Pb2CGe (P3m1)

Pb2CGe was modelled from Si2CGe (P3m1; itself made from SiC by substitution) by replacing Si by Pb.

Method
The geometry is from PBEsol (GPAW, 550 eV cutoff) under symmetry constraints. Values from the machine-learned potential MACE-MPA-0 follow a separate relaxation.

Computing times, on virtual CPUs of a shared server
Method | k-points | One run
PBEsol (GPAW) | 10×10×1 | 2.8 min on 8 CPUs
r2SCAN+D3(BJ) (VASP) | 10×10×1 | not given
MACE-MPA-0 | n/a | under 1 s on 1 CPU
One run is the wall time to compute the 16-atom cell from scratch, at fixed geometry with those k-points, plus any analysis of its bands, orbitals and charges, which differs between methods.

A machine-learned potential finds that this structure, once disturbed, distorts and gains at least 120 meV per atom. The density of states is a broadened average over interpolated bands, and can be 20% or more from the value at the Fermi level itself. The formation energy's elemental references include diamond-cubic C.

Structure
The crystal is trigonal (P3m1). Its primitive cell in POSCAR format:
Pb2CGe
1.0
4.0437 0 0
-2.0218 3.5019 0
0 0 27.5668
C Pb Ge
4 8 4
Direct
0.6667 0.3333 0.1209
0 0 0.8703
0.6667 0.3333 0.6199
0.3333 0.6667 0.5133
0 0 0.4911
0.6667 0.3333 0.2042
0.3333 0.6667 0.346
0.3333 0.6667 0.098
0 0 0.9539
0.6667 0.3333 0.703
0.3333 0.6667 0.8477
0.3333 0.6667 0.5969
0 0 0.3902
0.3333 0.6667 0.2491
0.3333 0.6667 0.9988
0.3333 0.6667 0.7486

Stability
At 0 K, MACE-MPA-0 finds no imaginary vibration in a supercell of 64 atoms. In PBEsol it is unstable against its elements.

Properties
Formation energy (eV/atom): PBEsol gives 1.020, MACE-MPA-0 gives 0.945
Volume per atom (Å³): PBEsol gives 24.40, MACE-MPA-0 gives 24.99
Bulk modulus (GPa): MACE-MPA-0 gives 49
Density of states within 0.4 eV of E_F (states/eV per atom): PBEsol gives 0.31

It has no band gap in PBEsol.